Monoclinic Ru3Pd4 from first principles

Ru3Pd4 was derived from Fe3Pd4 (C2/m) by replacing Fe by Os, then replacing Os by Ru.

Method
We optimised the atoms and lattice with plane-wave r2SCAN in our DFT code, keeping the symmetry. For comparison we relaxed it with the hybrid HSE06 (our DFT code) and PBEsol (our DFT code).

Computing times, on virtual CPUs of a shared AMD EPYC server
Method | k-points | One run
r2SCAN (our DFT code) | 10×10×6 | 1.9 min on 1 CPU
r2SCAN (VASP) | 10×10×6 | not given
PBEsol (our DFT code) | 10×10×6 | 72 s on 1 CPU
r2SCAN+SOC (our DFT code) | 10×10×6 | 1.9 min on 8 CPUs
HSE06 (our DFT code) | 8×8×5 | 75 s on 6 CPUs
One run is the wall time to compute the 7-atom cell from scratch, at fixed geometry with those k-points, plus any analysis of its bands, orbitals and charges, which differs between methods.

HSE06 tends to make a metal's bands too wide and its moments too large, so a GGA is often nearer to measurement. The density of states is a broadened average over interpolated bands, and can be 20% or more from the value at the Fermi level itself.

Structure
data_Ru3Pd4
_symmetry_space_group_name_H-M 'C2/m'
_symmetry_Int_Tables_number 12
_cell_length_a 8.658
_cell_length_b 3.802
_cell_length_c 6.129
_cell_angle_alpha 90
_cell_angle_beta 97.98
_cell_angle_gamma 90
loop_
_atom_site_label
_atom_site_fract_x
_atom_site_fract_y
_atom_site_fract_z
Ru1 0 0 0
Ru2 0.7158 0 0.1247
Pd1 0.1458 0 0.4285
Pd2 0.433 0 0.2783

Stability
At 0 K, PBEsol finds no imaginary vibration at the zone centre. In r2SCAN it is unstable against its elements.

Properties
Property | Method and value
Formation energy (eV/atom) | r2SCAN gives 0.152, HSE06 gives 0.169, PBEsol gives 0.131
Volume per atom (Å³) | r2SCAN gives 14.27, HSE06 gives 14.11, PBEsol gives 14.00
Bulk modulus (GPa) | PBEsol gives 255
Density of states within 0.4 eV of E_F (states/eV per atom) | r2SCAN gives 1.18, HSE06 gives 0.87, PBEsol gives 1.20
Shear modulus (GPa) | PBEsol gives 124
Debye temperature from elasticity (K) | PBEsol gives 437

It has no band gap in r2SCAN, and the states at the Fermi level are mainly Ru d and Pd d. It has none in HSE06 either. The machine-learned potential PET-MAD-S 1.6 disagrees on the shear modulus, giving 87 GPa.